Relaxed structures from a DFT study of Si on Pb's site in PbTiO3 (P4mm)

They can include metastable forms and reference structures, such as a clean host or a free molecule. Learned potentials proposed many of the starting structures, and made any amorphous part.

A periodic cell (O36Pb11SiTi12, charge +2), relaxed in DD-RSH-CAM:
60
Lattice="7.6846 -3.8423 4.4826 3.8423 7.6846 -4.4826 -3.8423 7.6846 4.4826" pbc="T T T"
O 3.837 6.018 -2.813
Si 3.837 7.684 -2.848
Ti 5.875 5.675 -2.411
O 1.845 5.692 -0.677
O 5.834 5.688 -0.699
O 1.851 9.685 -0.678
O 1.994 1.965 -0.59
Pb 7.664 3.846 0.019
Pb 3.859 3.871 0.028
Pb -0.023 11.47 0.039
Pb -0.046 7.685 0.112
Pb 7.66 7.754 0.079
Pb 3.913 11.498 0.079
Pb 3.862 7.715 0.246
O 5.796 0.01 1.622
O 3.833 1.85 1.646
O 5.728 3.827 1.604
O -0.009 5.782 1.649
O 3.823 5.765 1.611
O 1.934 7.69 1.633
O 5.749 7.674 1.637
O -0.003 9.588 1.647
O 3.837 9.608 1.639
O 1.66 0 1.669
O -0.004 1.665 1.667
O 7.698 1.982 1.65
O 1.859 3.837 1.655
O 9.855 3.845 1.673
O 7.688 5.703 1.659
O 1.869 11.539 1.659
Ti 9.509 1.819 2.097
Ti 5.762 1.915 2.083
Ti 2.022 2.021 2.07
Ti 5.741 5.727 2.087
Ti 1.888 5.768 2.086
Ti 9.506 5.867 2.097
Ti 1.895 9.602 2.094
Ti 5.791 9.633 2.181
O 5.781 1.893 3.79
O 1.981 1.973 3.779
O 1.913 5.801 3.795
O 5.762 5.766 3.791
O 1.92 9.599 3.807
O 5.72 -1.842 3.87
O -1.845 5.718 3.894
O 5.711 9.551 3.865
Pb 7.636 0.059 4.511
Pb 0.069 7.657 4.501
Pb 3.831 7.617 4.562
Pb 3.858 3.842 4.682
O 0.007 5.829 6.149
O 5.815 0.001 6.163
O 3.851 1.89 6.191
O 5.771 3.841 6.2
O 1.903 3.86 6.187
O 3.866 5.789 6.192
O 5.828 7.688 6.162
Ti 5.763 1.951 6.688
Ti 5.769 5.734 6.688
Ti 1.968 5.778 6.665

A periodic cell (O36Pb11SiTi12, charge +1, net moment 1 μB), relaxed in DD-RSH-CAM:
60
Lattice="7.6846 -3.8423 4.4826 3.8423 7.6846 -4.4826 -3.8423 7.6846 4.4826" pbc="T T T"
Si 3.839 7.684 -3.339
O 3.841 5.994 -2.85
Ti 5.826 5.714 -2.373
O 1.903 5.723 -0.664
O 5.795 5.738 -0.665
O 1.909 9.645 -0.66
O 2.023 1.996 -0.618
Pb -0.025 3.843 0.072
Pb 7.711 3.842 0.072
Pb 3.853 3.86 0.083
Pb -0.022 7.684 0.139
Pb 7.664 7.725 0.118
Pb -0.012 11.533 0.074
Pb 3.885 11.518 0.117
Pb 3.852 7.702 0.186
O 1.686 -0.001 1.633
O 5.791 0.018 1.641
O -0.003 1.688 1.631
O 5.735 3.828 1.64
O 9.835 3.843 1.632
O -0.002 5.77 1.647
O 0.004 9.599 1.646
O 3.818 1.86 1.677
O 7.708 1.98 1.675
O 1.857 3.818 1.681
O 3.823 5.748 1.666
O 7.703 5.696 1.684
O 1.923 7.686 1.675
O 5.757 7.669 1.671
O 3.832 9.615 1.672
O 1.866 11.554 1.684
Ti 5.76 1.919 2.109
Ti 9.552 1.863 2.114
Ti 1.976 1.977 2.106
Ti 5.741 5.739 2.116
Ti 1.898 5.767 2.115
Ti 9.549 5.821 2.118
Ti 1.906 9.601 2.12
Ti 5.774 9.618 2.182
O 1.94 1.935 3.813
O 5.769 1.899 3.815
O 1.897 5.78 3.824
O 5.757 5.76 3.821
O 1.907 9.608 3.829
O 5.699 -1.82 3.863
O -1.818 5.693 3.871
O 5.693 9.534 3.867
Pb 0.005 7.671 4.546
Pb 3.828 7.648 4.58
Pb 3.85 3.848 4.7
O 5.816 -0.023 6.162
O 3.853 1.893 6.197
O 5.779 3.842 6.195
O 1.905 3.862 6.199
O -0.016 5.831 6.167
O 3.862 5.799 6.192
O 5.827 7.71 6.155
Ti 5.775 1.935 6.666
Ti 1.949 5.785 6.658
Ti 5.779 5.754 6.661

A periodic cell (O36Pb11SiTi12), relaxed in DD-RSH-CAM:
60
Lattice="7.6846 -3.8423 4.4826 3.8423 7.6846 -4.4826 -3.8423 7.6846 4.4826" pbc="T T T"
Si 3.84 7.682 -3.666
O 3.844 5.94 -2.861
Ti 5.791 5.748 -2.364
O 1.932 5.744 -0.66
O 5.775 5.767 -0.655
O 1.938 9.623 -0.657
O 2.042 2.023 -0.633
Pb -0.016 3.802 0.093
Pb 3.849 3.847 0.1
Pb 7.741 3.844 0.1
Pb -0.017 7.685 0.138
Pb 7.674 7.709 0.125
Pb 3.868 11.527 0.125
Pb -0.007 11.573 0.099
Pb 3.849 7.698 0.155
O 1.74 0 1.622
O 5.779 0.016 1.645
O -0.002 1.743 1.617
O 5.745 3.831 1.648
O 9.785 3.842 1.62
O 0 5.765 1.637
O 0.005 9.603 1.64
O 3.818 1.875 1.674
O 7.706 1.965 1.676
O 1.87 3.818 1.672
O 3.826 5.749 1.671
O 7.704 5.71 1.682
O 1.917 7.685 1.671
O 5.758 7.67 1.672
O 3.832 9.61 1.674
O 1.878 11.553 1.685
Ti 1.941 1.942 2.11
Ti 5.759 1.92 2.11
Ti 9.587 1.898 2.116
Ti 5.749 5.745 2.117
Ti 1.903 5.76 2.113
Ti 9.587 5.788 2.12
Ti 1.91 9.605 2.12
Ti 5.768 9.611 2.178
O 1.922 1.919 3.818
O 5.76 1.907 3.815
O 1.895 5.762 3.82
O 5.756 5.758 3.821
O 1.908 9.608 3.828
O 5.671 -1.801 3.855
O -1.793 5.663 3.854
O 5.667 9.507 3.862
Pb -0.038 7.675 4.574
Pb 3.832 7.666 4.594
Pb 3.846 3.848 4.706
O 5.813 7.711 6.147
O 5.807 -0.023 6.154
O 3.85 1.89 6.193
O 5.785 3.843 6.182
O 1.899 3.858 6.198
O -0.019 5.818 6.162
O 3.857 5.798 6.185
Ti 5.78 5.764 6.647
Ti 5.777 1.925 6.652
Ti 1.934 5.784 6.652
